Computed properties of CsKNaScF6 (Pmmm)

CsKNaScF6 was derived from K2NaScF6 (Fm-3m) by rearranging the Na and Sc atoms into a pattern of space group P4/mmm, then replacing 50% of the K by Cs in an ordered pattern.

Structure relaxed by PBE in the program Quantum ESPRESSO. Also run on that structure: mBJ (VASP). Relaxed separately: the machine-learned potential PET-MAD-S 1.6.

Computing times, on virtual CPUs of a shared server
Method | k-points | One run
PBE (Quantum ESPRESSO) | 4×4×6 | 2.5 min on 2 CPUs
mBJ (VASP) | 4×4×6 | not given
PET-MAD-S 1.6 | n/a | under 1 s on 1 CPU
One run is the wall time to compute the 10-atom cell from scratch, at fixed geometry with those k-points, plus any analysis of its bands, orbitals and charges, which differs between methods.

Property | PBE | mBJ | PET-MAD-S 1.6
Band gap (eV) | 4.82 | 5.88 | n/a
Formation energy (eV/atom) | −3.258 | n/a | −3.558
Volume per atom (Å³) | 17.25 | n/a | 16.20
Bulk modulus (GPa) | n/a | n/a | 41

In PBE the gap is direct; the valence edge is mainly F p; the conduction edge is mainly Sc d. Local-orbital LDA in the program SIESTA disagrees on the volume per atom, giving 14.75 Å³.

At 0 K, PET-MAD-S 1.6 finds it unstable, with imaginary vibration at the zone centre (down to 83i cm⁻¹).

The crystal is orthorhombic (Pmmm). Its primitive cell in extended XYZ format, in Å:
10
Lattice="0 -4.5887 4.5887 0 4.3622 4.3622 -4.3091 0 0" pbc="T T T"
F 0 -1.981 4.44
F 0 2.014 4.504
F 0 0.049 6.47
F 0 -0.015 2.475
F -2.155 -4.459 4.585
F -2.155 0.017 4.472
Na 0 -4.459 4.585
Sc 0 0.017 4.472
Cs -2.155 -2.278 6.767
K -2.155 -2.164 2.291

Na has 6 F at 2.15 to 2.48 Å; Sc has 6 F at 2.00 to 2.15 Å.